Gd2Ir5NiC2 (P4/mbm)

The starting structure is that of Sc2Ir5NiB2 (P4/mbm), with Sc replaced by Gd, and B replaced by C.

Method
VASP relaxed the atoms and the lattice in PBE+U, with PBE PAW potentials (C, Ni_pv, Gd, Ir), a 520 eV cutoff, Gaussian smearing of 0.1 eV, U = 6 eV on Gd f and 3×3×8 k-points along the computed cell's own vectors. The spins are collinear and spin–orbit coupling is left out, so no moment has an orbital part. An atom's moment is the part within a sphere round it, so the atoms' moments needn't add up to the cell's. In a test, a search of spin orders like the one below ended with antiparallel spins for three in four known antiferromagnets, and with parallel ones for seven in eight ferromagnets.

Computing times, on virtual CPUs of a shared server
Method | k-points | Work | Runs | Total CPU time
PBE+U (VASP) | 3×3×8 | 1 cell of 20 atoms, relaxed | 4 | 16 h
A total includes any relaxation, mostly from another method's geometry, and further runs for band edges, spin states, other properties or references, whose cells and meshes can differ.

A machine-learned potential finds that the relaxed structure, once disturbed, distorts and gains about 144 meV per atom or more. The PBE+U formation energy is against the pure elements, each relaxed by the same method, and has no fitted corrections. In a test on known compounds, such values lay typically 0.05 eV per atom from measured enthalpies, and over 0.18 in one case of ten. It doesn't show whether the crystal is stable against other compounds.

Structure
The crystal is tetragonal, P4/mbm (No. 127), with a = 9.320 Å, c = 3.288 Å. These and the sites are of the conventional cell, and the computed one has 20 atoms.

Element | Site | Position | Spin moment in PBE+U (μB)
C | 4g | 0.3798, 0.1202, 0 | −0.01
Ni | 2a | 0, 0, 0 | −0.19
Gd | 4g | 0.1798, 0.3202, 0 | 6.88
Ir | 8j | 0.2174, 0.0666, 1/2 | −0.07
Ir | 2c | 0, 1/2, 1/2 | −0.03

Results
Net spin moment of the 20-atom cell: PBE+U gives 27.58 μB
Formation energy: PBE+U gives −0.005 eV/atom
Volume: PBE+U gives 14.28 Å³ per atom

In PBE+U the state given has antiparallel spins that don't cancel, and no gap or one of under 0.1 eV. Its spins started with sizes of 1.5 μB on Ni and 7 μB on Gd. The crystal was first relaxed from a start with the spin of Gd opposed to those of the 3d metals, and two other patterns of signs were then tried at that geometry. The first state is the one given. The nearest other had antiparallel spins that cancel, and lay 6 meV per atom of Gd above it. So small a difference leaves the true order open. The relaxation kept the symmetry of the atoms and their starting spins. Any distortions of under 0.02 Å were then averaged out.